Relaxed structures: Ge2As2Te5

A uniaxial stress strained Ge2As2Te5 along [11-20]. Positive strain is tensile. Indices refer to the conventional cell of the ordered crystal (P-3m1). The atoms and the rest of the lattice relaxed, so that the only stress is the imposed one.

Ge2As2Te5 (P-3m1), -1.5% uniaxial strain along [11-20], relaxed in rev-vdW-DF2 (VASP):
{"group": "C2/m", "cell": {"a": 7.204, "b": 4.089, "c": 16.79, "beta": 90.45}, "sites": [["As", "4i", 0.0003, 0, 0.1791], ["Ge", "4i", 0.1667, 0.5, 0.3937], ["Te", "2c", 0, 0, 0.5], ["Te", "4i", 0.1663, 0.5, 0.0858], ["Te", "4i", 0.1669, 0.5, 0.71]]}

Ge2As2Te5 (P-3m1), -0.75% uniaxial strain along [11-20], relaxed in rev-vdW-DF2 (VASP):
{"group": "C2/m", "cell": {"a": 7.195, "b": 4.12, "c": 16.734, "beta": 90.21}, "sites": [["As", "4i", 0.0001, 0, 0.1788], ["Ge", "4i", 0.1667, 0.5, 0.3936], ["Te", "2c", 0, 0, 0.5], ["Te", "4i", 0.1665, 0.5, 0.0855], ["Te", "4i", 0.1668, 0.5, 0.7102]]}

Ge2As2Te5 (P-3m1), +0.75% uniaxial strain along [11-20], relaxed in rev-vdW-DF2 (VASP):
{"group": "C2/m", "cell": {"a": 7.176, "b": 4.183, "c": 16.62, "beta": 90.25}, "sites": [["As", "4i", 0, 0, 0.8219], ["Ge", "4i", 0.1667, 0.5, 0.6066], ["Te", "2c", 0, 0, 0.5], ["Te", "4i", 0.1665, 0.5, 0.2893], ["Te", "4i", 0.1669, 0.5, 0.9152]]}

Ge2As2Te5 (P-3m1), +1.5% uniaxial strain along [11-20], relaxed in rev-vdW-DF2 (VASP):
{"group": "C2/m", "cell": {"a": 7.167, "b": 4.214, "c": 16.561, "beta": 90.48}, "sites": [["As", "4i", 0.0001, 0, 0.8224], ["Ge", "4i", 0.1667, 0.5, 0.6068], ["Te", "2c", 0, 0, 0.5], ["Te", "4i", 0.1663, 0.5, 0.289], ["Te", "4i", 0.1672, 0.5, 0.9158]]}

Ge2As2Te5 (P-3m1), +1.5% uniaxial strain along [11-20], other dimensions held, relaxed in rev-vdW-DF2 (VASP):
{"group": "C2/m", "cell": {"a": 7.19, "b": 4.214, "c": 16.685, "beta": 90.0}, "sites": [["As", "4i", 0.0033, 0, 0.1789], ["Ge", "4i", 0.1657, 0.5, 0.6064], ["Te", "2c", 0, 0, 0.5], ["Te", "4i", 0.1631, 0.5, 0.9138], ["Te", "4i", 0.1681, 0.5, 0.2898]]}
